Relaxed structures: W3C

Biaxial strain was applied to W3C in the (010) plane. Positive strain is tensile. The atoms and the rest of the lattice relaxed, so that the only stress is the imposed one.

W3C (Pnma), relaxed in LDA (SIESTA):
{"group": "Pnma", "cell": {"a": 5.497, "b": 7.478, "c": 4.931}, "sites": [["C", "4c", 0.1209, 0.25, 0.0659], ["W", "4c", 0.0375, 0.75, 0.3324], ["W", "8d", 0.1832, 0.5692, 0.8321]]}

W3C (Pnma), -0.8% biaxial strain in the (010) plane, relaxed in r2SCAN (VASP):
{"group": "Pnma", "cell": {"a": 5.509, "b": 7.609, "c": 4.939}, "sites": [["C", "4c", 0.1201, 0.25, 0.0676], ["W", "4c", 0.039, 0.75, 0.331], ["W", "8d", 0.1839, 0.5697, 0.8316]]}

W3C (Pnma), -0.8% biaxial strain in the (010) plane, relaxed in PBEsol (VASP):
{"group": "Pnma", "cell": {"a": 5.484, "b": 7.579, "c": 4.914}, "sites": [["C", "4c", 0.1199, 0.25, 0.0678], ["W", "4c", 0.0389, 0.75, 0.332], ["W", "8d", 0.1836, 0.5697, 0.8325]]}

W3C (Pnma), -0.8% biaxial strain in the (010) plane, relaxed in LDA (SIESTA):
{"group": "Pnma", "cell": {"a": 5.452, "b": 7.539, "c": 4.892}, "sites": [["C", "4c", 0.1195, 0.25, 0.0678], ["W", "4c", 0.0381, 0.75, 0.3327], ["W", "8d", 0.1838, 0.5696, 0.8322]]}

W3C (Pnma), -1.6% biaxial strain in the (010) plane, relaxed in r2SCAN (VASP):
{"group": "Pnma", "cell": {"a": 5.465, "b": 7.674, "c": 4.899}, "sites": [["C", "4c", 0.1187, 0.25, 0.0696], ["W", "4c", 0.0398, 0.75, 0.3314], ["W", "8d", 0.1846, 0.5701, 0.8319]]}

W3C (Pnma), -1.6% biaxial strain in the (010) plane, relaxed in PBEsol (VASP):
{"group": "Pnma", "cell": {"a": 5.44, "b": 7.646, "c": 4.874}, "sites": [["C", "4c", 0.1183, 0.25, 0.07], ["W", "4c", 0.0397, 0.75, 0.3324], ["W", "8d", 0.1844, 0.5701, 0.8328]]}

W3C (Pnma), -1.6% biaxial strain in the (010) plane, relaxed in LDA (SIESTA):
{"group": "Pnma", "cell": {"a": 5.408, "b": 7.608, "c": 4.853}, "sites": [["C", "4c", 0.1179, 0.25, 0.07], ["W", "4c", 0.039, 0.75, 0.3329], ["W", "8d", 0.1846, 0.57, 0.8324]]}

W3C (Pnma), -2.4% biaxial strain in the (010) plane, relaxed in r2SCAN (VASP):
{"group": "Pnma", "cell": {"a": 5.42, "b": 7.75, "c": 4.86}, "sites": [["C", "4c", 0.1167, 0.25, 0.0719], ["W", "4c", 0.0408, 0.75, 0.3319], ["W", "8d", 0.1858, 0.5706, 0.8323]]}

W3C (Pnma), -2.4% biaxial strain in the (010) plane, relaxed in PBEsol (VASP):
{"group": "Pnma", "cell": {"a": 5.396, "b": 7.724, "c": 4.834}, "sites": [["C", "4c", 0.1163, 0.25, 0.0725], ["W", "4c", 0.0408, 0.75, 0.3327], ["W", "8d", 0.1855, 0.5707, 0.833]]}

W3C (Pnma), -2.4% biaxial strain in the (010) plane, relaxed in LDA (SIESTA):
{"group": "Pnma", "cell": {"a": 5.364, "b": 7.69, "c": 4.813}, "sites": [["C", "4c", 0.1157, 0.25, 0.0727], ["W", "4c", 0.0402, 0.75, 0.3331], ["W", "8d", 0.1859, 0.5706, 0.8326]]}

W3C (Pnma), -2.4% biaxial strain in the (010) plane, other dimensions held, relaxed in r2SCAN (VASP):
{"group": "Pnma", "cell": {"a": 5.42, "b": 7.551, "c": 4.86}, "sites": [["C", "4c", 0.1196, 0.25, 0.0686], ["W", "4c", 0.0381, 0.75, 0.3334], ["W", "8d", 0.1841, 0.569, 0.833]]}

W3C (Pnma), -2.4% biaxial strain in the (010) plane, other dimensions held, relaxed in PBEsol (VASP):
{"group": "Pnma", "cell": {"a": 5.396, "b": 7.521, "c": 4.834}, "sites": [["C", "4c", 0.1192, 0.25, 0.0688], ["W", "4c", 0.0381, 0.75, 0.3344], ["W", "8d", 0.1841, 0.569, 0.8337]]}

W3C (Pnma), -2.4% biaxial strain in the (010) plane, other dimensions held, relaxed in LDA (SIESTA):
{"group": "Pnma", "cell": {"a": 5.364, "b": 7.479, "c": 4.813}, "sites": [["C", "4c", 0.1189, 0.25, 0.0687], ["W", "4c", 0.0373, 0.75, 0.335], ["W", "8d", 0.1842, 0.5689, 0.8334]]}
